Relaxed structures: Nb2Co2GaBi

One point defect at a time was put into Nb2Co2GaBi: Bi-on-Ga antisite; Nb vacancy; Bi vacancy. The perfect cell has 24 atoms. Its lattice was held, and the atoms relaxed.

Nb2Co2GaBi (I-42d), relaxed in r2SCAN:
{"group": "I-42d", "cell": {"a": 5.888, "c": 11.726}, "sites": [["Bi", "4b", 0, 0, 0.5], ["Co", "8d", 0.2376, 0.25, 0.125], ["Ga", "4a", 0, 0, 0], ["Nb", "8c", 0, 0, 0.2404]]}

A neutral Bi-on-Ga antisite in Nb2Co2GaBi (I-42d), 24-atom cell, relaxed in r2SCAN:
24
Lattice="-2.9438 2.9438 5.8628 2.9438 -2.9438 5.8628 5.8877 5.8877 0" pbc="T T T"
Nb 5.881 5.785 2.813
Ga 5.888 2.944 2.939
Bi 2.944 5.888 2.945
Nb 3.05 2.946 3.051
Co 1.518 1.51 4.434
Co 4.429 4.34 4.387
Nb 0 2.944 5.846
Nb 5.888 2.944 5.77
Nb 2.944 0 5.865
Ga 2.951 2.953 5.861
Bi 0.003 5.889 5.86
Bi 5.884 5.886 5.86
Ga 2.937 8.823 5.861
Nb 2.944 5.888 5.972
Co 4.381 1.518 7.29
Co 1.552 4.431 7.338
Co 7.394 4.369 7.29
Co 4.336 7.345 7.338
Nb 2.951 3.046 8.676
Bi 2.944 0 8.791
Bi 0 2.944 8.785
Nb 5.782 5.885 8.914
Co 1.426 1.434 10.297
Co 4.403 4.491 10.25

A neutral Bi-on-Ga antisite in Nb2Co2GaBi (I-42d), 24-atom cell, relaxed in PBEsol:
24
Lattice="-2.9273 2.9273 5.8278 2.9273 -2.9273 5.8278 5.8546 5.8546 0" pbc="T T T"
Nb 5.847 5.756 2.801
Ga 5.855 2.927 2.923
Bi 2.927 5.855 2.93
Nb 3.028 2.929 3.027
Co 1.51 1.502 4.406
Co 4.403 4.317 4.364
Nb 5.855 2.927 5.74
Nb 2.927 0 5.828
Nb 0 2.927 5.81
Ga 2.932 2.938 5.827
Bi 0.004 5.856 5.826
Bi 5.851 5.853 5.826
Ga 2.922 8.771 5.827
Nb 2.927 5.855 5.932
Co 4.356 1.51 7.247
Co 7.353 4.345 7.247
Co 1.541 4.405 7.294
Co 4.313 7.304 7.294
Nb 2.935 3.026 8.629
Bi 2.927 0 8.736
Bi 0 2.927 8.729
Nb 5.754 5.852 8.855
Co 1.417 1.425 10.234
Co 4.379 4.465 10.191

A neutral Bi-on-Ga antisite in Nb2Co2GaBi (I-42d), 24-atom cell, relaxed in r2SCAN+rVV10:
24
Lattice="-2.9349 2.9349 5.8441 2.9349 -2.9349 5.8441 5.8698 5.8698 0" pbc="T T T"
Nb 5.863 5.769 2.807
Ga 5.87 2.935 2.93
Bi 2.935 5.87 2.935
Nb 3.039 2.937 3.038
Co 1.513 1.504 4.418
Co 4.415 4.329 4.374
Nb 2.935 0 5.845
Nb 0 2.935 5.828
Ga 2.941 2.944 5.843
Nb 5.87 2.935 5.753
Bi 0.003 5.871 5.842
Bi 5.866 5.868 5.842
Ga 2.929 8.796 5.843
Nb 2.935 5.87 5.95
Co 4.369 1.513 7.267
Co 1.545 4.417 7.314
Co 7.371 4.357 7.267
Co 4.325 7.323 7.314
Nb 2.941 3.035 8.651
Bi 2.935 0 8.763
Bi 0 2.935 8.757
Nb 5.766 5.868 8.882
Co 4.39 4.476 10.218
Co 1.422 1.43 10.263

A neutral Nb vacancy in Nb2Co2GaBi (I-42d), 24-atom cell, spin-polarized, relaxed in r2SCAN (doubtful):
23
Lattice="-2.9438 2.9438 5.8628 2.9438 -2.9438 5.8628 5.8877 5.8877 0" pbc="T T T"
Nb -0.02 0.061 2.852
Ga 0 2.944 2.947
Nb 2.964 2.951 3.041
Co 1.519 1.621 4.414
Co 4.448 4.375 4.385
Nb 5.888 2.944 5.743
Bi 0.009 0.107 5.869
Ga 3.047 2.938 5.872
Ga 8.729 2.95 5.872
Bi -0.009 5.781 5.869
Nb 2.944 5.888 5.926
Nb 2.944 0 5.992
Co 1.523 -1.447 7.337
Co 4.365 1.447 7.337
Co 1.601 4.373 7.316
Co 4.287 7.402 7.316
Nb 2.963 2.883 8.715
Bi 0 2.944 8.753
Bi 5.888 2.944 8.767
Ga 2.944 5.888 8.788
Nb 5.868 5.881 8.904
Co 4.383 4.457 10.248
Co 1.425 1.323 10.277

A neutral Nb vacancy in Nb2Co2GaBi (I-42d), 24-atom cell, spin-polarized, relaxed in PBEsol:
23
Lattice="-2.9273 2.9273 5.8278 2.9273 -2.9273 5.8278 5.8546 5.8546 0" pbc="T T T"
Nb -0.024 0.056 2.844
Ga 5.855 2.927 2.921
Nb 2.96 2.933 3.014
Co 1.522 1.604 4.366
Co 4.425 4.356 4.372
Nb 5.855 2.927 5.722
Bi 0.013 0.129 5.834
Ga 3.022 2.917 5.839
Ga 8.687 2.937 5.839
Bi -0.013 5.726 5.834
Nb 2.927 0 5.931
Nb 2.927 5.855 5.901
Co 1.514 -1.435 7.29
Co 4.341 1.435 7.29
Co 1.606 4.373 7.303
Co 4.248 7.337 7.303
Ga 2.927 0 8.735
Bi 0 2.927 8.663
Nb 2.951 2.871 8.672
Bi 5.855 2.927 8.721
Nb 5.822 5.849 8.842
Co 1.405 1.323 10.194
Co 4.357 4.426 10.2

A neutral Nb vacancy in Nb2Co2GaBi (I-42d), 24-atom cell, spin-polarized, relaxed in r2SCAN+rVV10 (doubtful):
23
Lattice="-2.9349 2.9349 5.8441 2.9349 -2.9349 5.8441 5.8698 5.8698 0" pbc="T T T"
Nb -0.019 0.062 2.846
Ga 0 2.935 2.939
Nb 2.956 2.942 3.028
Co 1.511 1.62 4.404
Co 4.436 4.364 4.37
Nb 5.87 2.935 5.726
Bi 0.009 0.11 5.851
Ga 3.035 2.93 5.854
Ga 8.704 2.94 5.854
Bi -0.009 5.76 5.851
Nb 2.935 5.87 5.904
Nb 2.935 0 5.97
Co 1.516 -1.442 7.313
Co 4.354 1.442 7.313
Co 1.593 4.356 7.291
Co 4.277 7.383 7.291
Bi 0 2.935 8.727
Nb 2.954 2.873 8.69
Bi 5.87 2.935 8.739
Ga 2.935 5.87 8.757
Nb 5.849 5.863 8.872
Co 1.424 1.315 10.248
Co 4.369 4.441 10.214

A neutral Bi vacancy in Nb2Co2GaBi (I-42d), 24-atom cell, relaxed in r2SCAN:
23
Lattice="-2.9438 2.9438 5.8628 2.9438 -2.9438 5.8628 5.8877 5.8877 0" pbc="T T T"
Nb 0.085 0.041 2.82
Nb 2.983 2.85 3.035
Ga 5.888 2.944 2.972
Bi 2.944 5.888 2.963
Co 1.498 1.498 4.373
Co 4.403 4.317 4.41
Nb 0 2.944 5.672
Nb 5.888 2.944 5.782
Ga 2.936 -2.912 5.863
Bi 5.876 0.02 5.861
Ga 2.952 2.912 5.863
Bi 5.899 5.868 5.861
Nb 2.944 0 5.955
Nb 2.944 5.888 6.037
Co 1.551 -1.479 7.344
Co -1.504 1.509 7.321
Co 4.336 1.479 7.344
Co 1.504 4.378 7.321
Nb 2.859 2.903 8.682
Ga 2.944 0 8.754
Nb -0.039 0.094 8.898
Co 1.446 1.446 10.236
Co 4.429 4.514 10.272

A neutral Bi vacancy in Nb2Co2GaBi (I-42d), 24-atom cell, relaxed in PBEsol:
23
Lattice="-2.9273 2.9273 5.8278 2.9273 -2.9273 5.8278 5.8546 5.8546 0" pbc="T T T"
Nb 0.086 0.039 2.81
Ga 5.855 2.927 2.948
Bi 2.927 5.855 2.942
Nb 2.963 2.832 3.009
Co 1.491 1.487 4.345
Co 4.378 4.296 4.381
Nb 0 2.927 5.653
Ga 2.92 -2.898 5.828
Bi 5.845 0.019 5.826
Ga 2.934 2.898 5.828
Nb 5.855 2.927 5.751
Bi 5.864 5.835 5.826
Nb 2.927 0 5.911
Nb 2.927 5.855 5.992
Co 1.54 -1.469 7.3
Co -1.489 1.506 7.283
Co 4.314 1.469 7.3
Co 1.489 4.348 7.283
Nb 2.841 2.888 8.638
Ga 2.927 0 8.707
Nb -0.036 0.095 8.837
Co 1.436 1.44 10.173
Co 4.404 4.486 10.209

A neutral Bi vacancy in Nb2Co2GaBi (I-42d), 24-atom cell, relaxed in r2SCAN+rVV10:
23
Lattice="-2.9349 2.9349 5.8441 2.9349 -2.9349 5.8441 5.8698 5.8698 0" pbc="T T T"
Nb 0.087 0.04 2.813
Nb 2.973 2.839 3.022
Ga 5.87 2.935 2.961
Bi 2.935 5.87 2.953
Co 1.496 1.489 4.357
Co 4.39 4.307 4.396
Nb 0 2.935 5.658
Ga 2.927 -2.904 5.844
Bi 5.859 0.02 5.843
Ga 2.943 2.904 5.844
Nb 5.87 2.935 5.766
Bi 5.881 5.85 5.843
Nb 2.935 0 5.932
Nb 2.935 5.87 6.015
Co 1.544 -1.474 7.321
Co -1.494 1.509 7.299
Co 4.326 1.474 7.321
Co 1.494 4.361 7.299
Ga 2.935 0 8.727
Nb 2.848 2.895 8.657
Nb -0.038 0.096 8.866
Co 1.438 1.446 10.201
Co 4.415 4.498 10.24
